Relaxed structures: Ti3Ir2NiGa2Si

In Ti3Ir2NiGa2Si, every Ga atom was replaced by Al, Zn, In or Pb. Each began in the structure of Ti3Ir2NiGa2Si, and the atoms and the lattice relaxed within its symmetry.

Ti3Ir2NiAl2Si (Amm2), relaxed in PBEsol:
{"group": "Amm2", "cell": {"a": 2.967, "b": 12.162, "c": 7.082}, "sites": [["Al", "4e", 0.5, 0.1326, 0.1368], ["Ir", "4e", 0.5, 0.1666, 0.5028], ["Ni", "2a", 0, 0, 0.9838], ["Si", "2b", 0.5, 0, 0.729], ["Ti", "2a", 0, 0, 0.389], ["Ti", "4d", 0, 0.1897, 0.8095]]}

Ti3Ir2NiZn2Si (Amm2), relaxed in PBEsol:
{"group": "Amm2", "cell": {"a": 2.93, "b": 12.182, "c": 7.047}, "sites": [["Ir", "4e", 0.5, 0.1618, 0.5072], ["Ni", "2a", 0, 0, 0.9804], ["Si", "2b", 0.5, 0, 0.7306], ["Ti", "2a", 0, 0, 0.3772], ["Ti", "4d", 0, 0.1943, 0.8121], ["Zn", "4e", 0.5, 0.1362, 0.1366]]}

Ti3Ir2NiIn2Si (Amm2), relaxed in PBEsol:
{"group": "Amm2", "cell": {"a": 2.998, "b": 12.475, "c": 7.38}, "sites": [["In", "4e", 0.5, 0.1304, 0.1397], ["Ir", "4e", 0.5, 0.1632, 0.5109], ["Ni", "2a", 0, 0, 0.9524], ["Si", "2b", 0.5, 0, 0.7204], ["Ti", "2a", 0, 0, 0.4125], ["Ti", "4d", 0, 0.1897, 0.8067]]}

Ti3Ir2NiPb2Si (Amm2), unstable to distortion according to a learned potential, relaxed in PBEsol:
{"group": "Amm2", "cell": {"a": 3.304, "b": 12.668, "c": 7.149}, "sites": [["Ir", "4e", 0.5, 0.1555, 0.5229], ["Ni", "2a", 0, 0, 0.9523], ["Pb", "4e", 0.5, 0.134, 0.1358], ["Si", "2b", 0.5, 0, 0.7285], ["Ti", "2a", 0, 0, 0.421], ["Ti", "4d", 0, 0.1777, 0.7904]]}

Ti3Ir2NiPb2Si (Amm2), held on the lattice of Ti3Ir2NiGa2Si, relaxed in r2SCAN:
{"group": "Amm2", "cell": {"a": 2.972, "b": 12.208, "c": 7.084}, "sites": [["Ir", "4e", 0.5, 0.1619, 0.5132], ["Ni", "2a", 0, 0, 0.9546], ["Pb", "4e", 0.5, 0.1332, 0.1401], ["Si", "2b", 0.5, 0, 0.7163], ["Ti", "2a", 0, 0, 0.3993], ["Ti", "4d", 0, 0.1846, 0.8116]]}

Ti3Ir2NiPb2Si (Amm2), held on the lattice of Ti3Ir2NiGa2Si, relaxed in PBEsol:
{"group": "Amm2", "cell": {"a": 2.941, "b": 12.18, "c": 7.064}, "sites": [["Ir", "4e", 0.5, 0.1622, 0.5132], ["Ni", "2a", 0, 0, 0.9558], ["Pb", "4e", 0.5, 0.1335, 0.1407], ["Si", "2b", 0.5, 0, 0.7149], ["Ti", "2a", 0, 0, 0.3971], ["Ti", "4d", 0, 0.1848, 0.8121]]}
